Relaxed structures: Zr3GeO8

Shear strain was applied to Zr3GeO8 between [001] and [110]. The strain is the decrease of the right angle between them, in hundredths of a radian. Only the atoms relaxed in the strained cells.

Zr3GeO8 (I-42m), relaxed in HSE06 (VASP):
{"group": "I-42m", "cell": {"a": 5.003, "c": 10.455}, "sites": [["Ge", "2b", 0, 0, 0.5], ["O", "8i", 0.1962, 0.1962, 0.8405], ["O", "8i", 0.2131, 0.2131, 0.5889], ["Zr", "2a", 0, 0, 0], ["Zr", "4d", 0, 0.5, 0.25]]}

Zr3GeO8 (I-42m), relaxed in N12 (VASP):
{"group": "I-42m", "cell": {"a": 4.977, "c": 10.414}, "sites": [["Ge", "2b", 0, 0, 0.5], ["O", "8i", 0.1965, 0.1965, 0.8401], ["O", "8i", 0.214, 0.214, 0.5888], ["Zr", "2a", 0, 0, 0], ["Zr", "4d", 0, 0.5, 0.25]]}

Zr3GeO8 (I-42m), +1.2% shear strain between [001] and [110], relaxed in HSE06 (VASP):
{"group": "Cm", "cell": {"a": 7.075, "b": 7.075, "c": 6.277, "beta": 123.61}, "sites": [["Ge", "2a", 0.001, 0.5, 0.0001], ["O", "2a", 0.0388, 0, 0.6815], ["O", "2a", 0.1456, 0.5, 0.6801], ["O", "2a", 0.3015, 0.5, 0.178], ["O", "2a", 0.3751, 0, 0.1777], ["O", "4b", 0.1584, 0.1962, 0.3191], ["O", "4b", 0.4137, 0.2131, 0.8223], ["Zr", "2a", 0.0001, 0, 0.9999], ["Zr", "4b", 0.4969, 0.2491, 0.4999]]}

Zr3GeO8 (I-42m), +1.2% shear strain between [001] and [110], relaxed in PBEsol (VASP):
{"group": "Cm", "cell": {"a": 7.075, "b": 7.075, "c": 6.266, "beta": 123.68}, "sites": [["Ge", "2a", 0.0009, 0.5, 0.0001], ["O", "2a", 0.0408, 0, 0.6833], ["O", "2a", 0.1456, 0.5, 0.6821], ["O", "2a", 0.3041, 0.5, 0.1807], ["O", "2a", 0.3752, 0, 0.1806], ["O", "4b", 0.1576, 0.1973, 0.3172], ["O", "4b", 0.4118, 0.2144, 0.8196], ["Zr", "2a", 0.0001, 0, 0.9999], ["Zr", "4b", 0.4972, 0.2491, 0.4999]]}

Zr3GeO8 (I-42m), +1.2% shear strain between [001] and [110], relaxed in r2SCAN (VASP):
{"group": "Cm", "cell": {"a": 7.099, "b": 7.098, "c": 6.299, "beta": 123.6}, "sites": [["Ge", "2a", 0.0008, 0.5, 0.0001], ["O", "2a", 0.039, 0, 0.6814], ["O", "2a", 0.1456, 0.5, 0.68], ["O", "2a", 0.3019, 0.5, 0.178], ["O", "2a", 0.3748, 0, 0.1779], ["O", "4b", 0.1585, 0.1963, 0.3192], ["O", "4b", 0.4134, 0.2135, 0.8222], ["Zr", "2a", 0.0001, 0, 0], ["Zr", "4b", 0.497, 0.2491, 0.4999]]}

Zr3GeO8 (I-42m), +1.2% shear strain between [001] and [110], relaxed in N12 (VASP):
{"group": "Cm", "cell": {"a": 7.039, "b": 7.039, "c": 6.25, "beta": 123.58}, "sites": [["Ge", "2a", 0.0009, 0.5, 0.0001], ["O", "2a", 0.0386, 0, 0.6808], ["O", "2a", 0.1451, 0.5, 0.6795], ["O", "2a", 0.3022, 0.5, 0.1776], ["O", "2a", 0.3741, 0, 0.1775], ["O", "4b", 0.1587, 0.1964, 0.3197], ["O", "4b", 0.4138, 0.214, 0.8226], ["Zr", "2a", 0.0001, 0, 0.9999], ["Zr", "4b", 0.4969, 0.2491, 0.4999]]}

Zr3GeO8 (I-42m), +2.4% shear strain between [001] and [110], relaxed in HSE06 (VASP):
{"group": "Cm", "cell": {"a": 7.076, "b": 7.075, "c": 6.242, "beta": 123.14}, "sites": [["Ge", "2a", 0.0021, 0.5, 0.0005], ["O", "2a", 0.0408, 0, 0.6818], ["O", "2a", 0.1469, 0.5, 0.6791], ["O", "2a", 0.301, 0.5, 0.1782], ["O", "2a", 0.3744, 0, 0.1777], ["O", "4b", 0.1572, 0.1962, 0.3191], ["O", "4b", 0.4163, 0.2131, 0.8228], ["Zr", "2a", 0.0001, 0, 0.9997], ["Zr", "4b", 0.4938, 0.2482, 0.4996]]}

Zr3GeO8 (I-42m), +2.4% shear strain between [001] and [110], relaxed in PBEsol (VASP):
{"group": "Cm", "cell": {"a": 7.075, "b": 7.075, "c": 6.231, "beta": 123.21}, "sites": [["Ge", "2a", 0.002, 0.5, 0.0005], ["O", "2a", 0.0426, 0, 0.6835], ["O", "2a", 0.147, 0.5, 0.6812], ["O", "2a", 0.3036, 0.5, 0.1808], ["O", "2a", 0.3746, 0, 0.1806], ["O", "4b", 0.1566, 0.1972, 0.3171], ["O", "4b", 0.4141, 0.2144, 0.82], ["Zr", "2a", 0.0001, 0, 0.9998], ["Zr", "4b", 0.4943, 0.2482, 0.4996]]}

Zr3GeO8 (I-42m), +2.4% shear strain between [001] and [110], relaxed in r2SCAN (VASP):
{"group": "Cm", "cell": {"a": 7.099, "b": 7.098, "c": 6.264, "beta": 123.13}, "sites": [["Ge", "2a", 0.0019, 0.5, 0.0004], ["O", "2a", 0.0409, 0, 0.6818], ["O", "2a", 0.1468, 0.5, 0.679], ["O", "2a", 0.3014, 0.5, 0.1782], ["O", "2a", 0.3741, 0, 0.1779], ["O", "4b", 0.1574, 0.1963, 0.3192], ["O", "4b", 0.4159, 0.2135, 0.8226], ["Zr", "2a", 0.0001, 0, 0.9998], ["Zr", "4b", 0.4941, 0.2482, 0.4996]]}

Zr3GeO8 (I-42m), +2.4% shear strain between [001] and [110], relaxed in N12 (VASP):
{"group": "Cm", "cell": {"a": 7.04, "b": 7.039, "c": 6.215, "beta": 123.11}, "sites": [["Ge", "2a", 0.002, 0.5, 0.0005], ["O", "2a", 0.0404, 0, 0.681], ["O", "2a", 0.1463, 0.5, 0.6785], ["O", "2a", 0.3017, 0.5, 0.1778], ["O", "2a", 0.3735, 0, 0.1775], ["O", "4b", 0.1577, 0.1964, 0.3198], ["O", "4b", 0.4165, 0.2139, 0.8231], ["Zr", "2a", 0.0001, 0, 0.9998], ["Zr", "4b", 0.4938, 0.2482, 0.4996]]}

Zr3GeO8 (I-42m), +3.6% shear strain between [001] and [110], relaxed in HSE06 (VASP):
{"group": "Cm", "cell": {"a": 7.076, "b": 7.075, "c": 6.207, "beta": 122.67}, "sites": [["Ge", "2a", 0.0033, 0.5, 0.001], ["O", "2a", 0.0424, 0, 0.6819], ["O", "2a", 0.1479, 0.5, 0.6779], ["O", "2a", 0.3006, 0.5, 0.1784], ["O", "2a", 0.3738, 0, 0.1778], ["O", "4b", 0.1562, 0.1961, 0.319], ["O", "4b", 0.4189, 0.2131, 0.8236], ["Zr", "2a", 0.0001, 0, 0.9995], ["Zr", "4b", 0.4908, 0.2473, 0.4991]]}

Zr3GeO8 (I-42m), +3.6% shear strain between [001] and [110], relaxed in PBEsol (VASP):
{"group": "Cm", "cell": {"a": 7.076, "b": 7.075, "c": 6.196, "beta": 122.73}, "sites": [["Ge", "2a", 0.0032, 0.5, 0.001], ["O", "2a", 0.0443, 0, 0.6835], ["O", "2a", 0.1481, 0.5, 0.6802], ["O", "2a", 0.3031, 0.5, 0.181], ["O", "2a", 0.3739, 0, 0.1807], ["O", "4b", 0.1557, 0.1971, 0.3171], ["O", "4b", 0.4164, 0.2144, 0.8208], ["Zr", "2a", 0.0002, 0, 0.9995], ["Zr", "4b", 0.4915, 0.2473, 0.4992]]}

Zr3GeO8 (I-42m), +3.6% shear strain between [001] and [110], relaxed in r2SCAN (VASP):
{"group": "Cm", "cell": {"a": 7.1, "b": 7.098, "c": 6.229, "beta": 122.65}, "sites": [["Ge", "2a", 0.0031, 0.5, 0.001], ["O", "2a", 0.0426, 0, 0.6818], ["O", "2a", 0.1479, 0.5, 0.6779], ["O", "2a", 0.3009, 0.5, 0.1783], ["O", "2a", 0.3735, 0, 0.1781], ["O", "4b", 0.1564, 0.1962, 0.3191], ["O", "4b", 0.4183, 0.2135, 0.8234], ["Zr", "2a", 0.0001, 0, 0.9995], ["Zr", "4b", 0.4912, 0.2473, 0.4992]]}

Zr3GeO8 (I-42m), +3.6% shear strain between [001] and [110], relaxed in N12 (VASP):
{"group": "Cm", "cell": {"a": 7.04, "b": 7.039, "c": 6.18, "beta": 122.63}, "sites": [["Ge", "2a", 0.0031, 0.5, 0.001], ["O", "2a", 0.0421, 0, 0.6811], ["O", "2a", 0.1474, 0.5, 0.6774], ["O", "2a", 0.3012, 0.5, 0.1779], ["O", "2a", 0.3729, 0, 0.1776], ["O", "4b", 0.1566, 0.1963, 0.3197], ["O", "4b", 0.4191, 0.2139, 0.8239], ["Zr", "2a", 0.0001, 0, 0.9995], ["Zr", "4b", 0.4909, 0.2473, 0.4992]]}
